Crystal record: ZrVSe2Te2 (Pm)

The starting structure is that of ZrSe2 (P-3m1), with half of the Se replaced by Te and half of the Zr replaced by V in one ordered arrangement.

Method
VASP relaxed the cell in PBE+D3(BJ), with PBE PAW potentials (V_sv, Se, Zr_sv, Te), a 500 eV cutoff, Gaussian smearing of 0.1 eV. A copy was also relaxed with r2SCAN+rVV10 (VASP).

Computing times, on virtual CPUs of a shared server
Method | k-points | One run
PBE+D3(BJ) (VASP) | 6×10×6 | 4.6 min on 4 CPUs
r2SCAN+rVV10 (VASP) | 6×10×6 | 5.6 min on 16 CPUs
One run is the wall time to compute the 6-atom cell from scratch, at fixed geometry with those k-points, plus any analysis of its bands, orbitals and charges, which differs between methods.

The density of states is a broadened average over interpolated bands, and can be 20% or more from the value at the Fermi level itself. Bulk ZrVSe2Te2 was computed with parallel spins. At its relaxed geometry under PBE+D3(BJ), one antiparallel start ends about 20 meV per magnetic atom higher, and no other order was tried. The k-mesh alone can make changes of about 3% in the density of states, so its trend here is hardly resolved.

Structure
data_ZrVSe2Te2
_symmetry_space_group_name_H-M 'Pm'
_symmetry_Int_Tables_number 6
_cell_length_a 6.249
_cell_length_b 3.631
_cell_length_c 6.296
_cell_angle_alpha 90
_cell_angle_beta 90.24
_cell_angle_gamma 90
loop_
_atom_site_label
_atom_site_fract_x
_atom_site_fract_y
_atom_site_fract_z
V1 0.9845 0.5 0.4986
Se1 0.7499 0 0.3521
Se2 0.7311 0.5 0.8164
Zr1 0.9742 0 0
Te1 0.2865 0.5 0.1774
Te2 0.2739 0 0.6555

Properties
Property | PBE+D3(BJ) | r2SCAN+rVV10
Formation energy (eV/atom) | −0.768 | n/a
Spin moment per atom (μB) | 0.21 | 0.24
Volume per atom (Å³) | 23.81 | 25.88
Density of states at E_F (states/eV per atom) | 0.52 | 0.36

It has no band gap in PBE+D3(BJ), and the states at the Fermi level are mainly V d.